Relaxed structures: Ga2NAs

One point defect at a time was put into Ga2NAs: N vacancy; Ga-on-As antisite. The perfect cell has 32 atoms. Its lattice was held, and the atoms relaxed.

A neutral N vacancy in Ga2NAs (P-4m2), 32-atom cell, relaxed in PBE (VASP):
{"group": "C2", "cell": {"a": 14.579, "b": 10.315, "c": 10.304, "beta": 134.97}, "sites": [["As", "4c", 0.0028, 0.7398, 0.253], ["As", "4c", 0.0057, 0.2547, 0.26], ["As", "4c", 0.2338, 0.9912, 0.5036], ["As", "4c", 0.2438, 0.9918, 0.9825], ["Ga", "4c", 0.1087, 0.8821, 0.0049], ["Ga", "4c", 0.1128, 0.8539, 0.5381], ["Ga", "4c", 0.1231, 0.3679, 0.0302], ["Ga", "4c", 0.1239, 0.6187, 0.2216], ["Ga", "4c", 0.1259, 0.1188, 0.2299], ["Ga", "4c", 0.129, 0.6138, 0.7327], ["Ga", "4c", 0.1336, 0.3854, 0.5317], ["Ga", "4c", 0.1662, 0.1712, 0.7877], ["N", "2a", 0, 0.005, 0], ["N", "2a", 0, 0.4943, 0], ["N", "2b", 0, 0.4996, 0.5], ["N", "4c", 0.2337, 0.7681, 0.2352], ["N", "4c", 0.2441, 0.2338, 0.2418]]}

A neutral Ga-on-As antisite in Ga2NAs (P-4m2), 32-atom cell, spin-polarized, relaxed in PBE (VASP):
{"group": "I-42m", "cell": {"a": 10.315, "c": 10.304}, "sites": [["As", "2a", 0, 0, 0], ["As", "4c", 0, 0.5, 0], ["As", "8i", 0.2327, 0.2327, 0.4982], ["Ga", "2b", 0, 0, 0.5], ["Ga", "8i", 0.1166, 0.1166, 0.6758], ["Ga", "8i", 0.1334, 0.1334, 0.1425], ["Ga", "16j", 0.1207, 0.3728, 0.349], ["N", "16j", 0.0014, 0.2524, 0.2404]]}
